Relaxed structures: Sb2Se2Te

In Sb2Se2Te, one Sb atom in 14 was replaced by Hf or Hg. All runs used one cell of 35 atoms, in which the atoms and the lattice relaxed.

Sb2Se2Te (R-3m), relaxed in r2SCAN+D3(BJ):
{"group": "R-3m", "cell": {"a": 4.113, "c": 29.742}, "sites": [["Sb", "6c", 0, 0, 0.4026], ["Se", "6c", 0, 0, 0.2139], ["Te", "3a", 0, 0, 0]]}

Sb2Se2Te (R-3m), relaxed in HSE06+D3(BJ):
{"group": "R-3m", "cell": {"a": 4.049, "c": 28.504}, "sites": [["Sb", "6c", 0, 0, 0.4045], ["Se", "6c", 0, 0, 0.2098], ["Te", "3a", 0, 0, 0]]}

Hf substituting for Sb in Sb2Se2Te (R-3m), 1 in 14, relaxed in r2SCAN+D3(BJ):
{"group": "R3", "cell": {"a": 10.938, "c": 29.396}, "sites": [["Hf", "3a", 0, 0, 0.9716], ["Sb", "3a", 0, 0, 0.1711], ["Sb", "9b", 0.0497, 0.811, 0.8334], ["Sb", "9b", 0.0556, 0.8144, 0.6412], ["Sb", "9b", 0.1389, 0.4284, 0.9753], ["Sb", "9b", 0.1471, 0.4243, 0.1689], ["Se", "3a", 0, 0, 0.3581], ["Se", "3a", 0, 0, 0.7828], ["Se", "9b", 0.0404, 0.8016, 0.452], ["Se", "9b", 0.0444, 0.8245, 0.0204], ["Se", "9b", 0.1421, 0.4271, 0.7857], ["Se", "9b", 0.1437, 0.428, 0.3582], ["Te", "3a", 0, 0, 0.5731], ["Te", "9b", 0.0474, 0.8087, 0.238], ["Te", "9b", 0.1487, 0.4367, 0.5746]]}

Hf substituting for Sb in Sb2Se2Te (R-3m), 1 in 14, relaxed in rVV10:
{"group": "R3", "cell": {"a": 11.197, "c": 29.256}, "sites": [["Hf", "3a", 0, 0, 0.6877], ["Sb", "3a", 0, 0, 0.8831], ["Sb", "9b", 0.0493, 0.8103, 0.546], ["Sb", "9b", 0.0545, 0.8138, 0.3575], ["Sb", "9b", 0.1386, 0.429, 0.691], ["Sb", "9b", 0.1457, 0.4259, 0.8812], ["Se", "3a", 0, 0, 0.0751], ["Se", "3a", 0, 0, 0.4948], ["Se", "9b", 0.0417, 0.8049, 0.1635], ["Se", "9b", 0.0444, 0.8266, 0.7373], ["Se", "9b", 0.1419, 0.4273, 0.4971], ["Se", "9b", 0.1453, 0.4278, 0.0755], ["Te", "3a", 0, 0, 0.2878], ["Te", "9b", 0.048, 0.809, 0.9527], ["Te", "9b", 0.15, 0.4383, 0.2889]]}

Hf substituting for Sb in Sb2Se2Te (R-3m), 1 in 14, relaxed in HSE06+D3(BJ):
{"group": "R3", "cell": {"a": 10.78, "c": 28.247}, "sites": [["Hf", "3a", 0, 0, 0.4561], ["Sb", "3a", 0, 0, 0.2589], ["Sb", "9b", 0.0434, 0.2375, 0.1192], ["Sb", "9b", 0.0535, 0.2407, 0.9279], ["Sb", "9b", 0.1447, 0.7167, 0.263], ["Sb", "9b", 0.1464, 0.7204, 0.4522], ["Se", "3a", 0, 0, 0.0675], ["Se", "3a", 0, 0, 0.6489], ["Se", "9b", 0.0487, 0.2397, 0.3127], ["Se", "9b", 0.0512, 0.2386, 0.7335], ["Se", "9b", 0.1371, 0.7088, 0.6463], ["Se", "9b", 0.1576, 0.7125, 0.0715], ["Te", "3a", 0, 0, 0.8553], ["Te", "9b", 0.0455, 0.2307, 0.5212], ["Te", "9b", 0.1413, 0.7135, 0.8568]]}

Hg substituting for Sb in Sb2Se2Te (R-3m), 1 in 14, relaxed in r2SCAN+D3(BJ):
{"group": "R3", "cell": {"a": 10.865, "c": 29.797}, "sites": [["Hg", "3a", 0, 0, 0.7261], ["Sb", "3a", 0, 0, 0.8842], ["Sb", "9b", 0.0441, 0.806, 0.5455], ["Sb", "9b", 0.0532, 0.8142, 0.3539], ["Sb", "9b", 0.1246, 0.4283, 0.8861], ["Sb", "9b", 0.1447, 0.4294, 0.6848], ["Se", "3a", 0, 0, 0.0689], ["Se", "3a", 0, 0, 0.4954], ["Se", "9b", 0.0492, 0.7901, 0.7395], ["Se", "9b", 0.0573, 0.8133, 0.1659], ["Se", "9b", 0.142, 0.4306, 0.0705], ["Se", "9b", 0.1474, 0.4264, 0.4986], ["Te", "3a", 0, 0, 0.2828], ["Te", "9b", 0.0454, 0.8075, 0.9511], ["Te", "9b", 0.1491, 0.4354, 0.2851]]}

Hg substituting for Sb in Sb2Se2Te (R-3m), 1 in 14, relaxed in rVV10:
{"group": "R3", "cell": {"a": 11.15, "c": 29.442}, "sites": [["Hg", "3a", 0, 0, 0.9922], ["Sb", "3a", 0, 0, 0.8326], ["Sb", "9b", 0.0316, 0.2383, 0.4972], ["Sb", "9b", 0.0475, 0.2373, 0.6934], ["Sb", "9b", 0.1392, 0.7109, 0.837], ["Sb", "9b", 0.1459, 0.7187, 0.0249], ["Se", "3a", 0, 0, 0.2217], ["Se", "3a", 0, 0, 0.6411], ["Se", "9b", 0.0454, 0.2369, 0.3069], ["Se", "9b", 0.0522, 0.2403, 0.8857], ["Se", "9b", 0.1275, 0.7181, 0.6382], ["Se", "9b", 0.1456, 0.7202, 0.2183], ["Te", "3a", 0, 0, 0.431], ["Te", "9b", 0.0467, 0.2307, 0.0955], ["Te", "9b", 0.1408, 0.712, 0.43]]}

Hg substituting for Sb in Sb2Se2Te (R-3m), 1 in 14, relaxed in HSE06+D3(BJ):
{"group": "R3", "cell": {"a": 10.681, "c": 28.601}, "sites": [["Hg", "3a", 0, 0, 0.72], ["Sb", "3a", 0, 0, 0.8814], ["Sb", "9b", 0.0442, 0.8065, 0.5446], ["Sb", "9b", 0.0506, 0.8117, 0.3557], ["Sb", "9b", 0.1283, 0.4276, 0.8843], ["Sb", "9b", 0.1434, 0.4293, 0.6872], ["Se", "3a", 0, 0, 0.0735], ["Se", "3a", 0, 0, 0.492], ["Se", "9b", 0.0523, 0.7942, 0.7428], ["Se", "9b", 0.0537, 0.8137, 0.1628], ["Se", "9b", 0.1418, 0.4298, 0.0747], ["Se", "9b", 0.1453, 0.4278, 0.4947], ["Te", "3a", 0, 0, 0.2837], ["Te", "9b", 0.0448, 0.8066, 0.9509], ["Te", "9b", 0.1508, 0.4376, 0.2854]]}
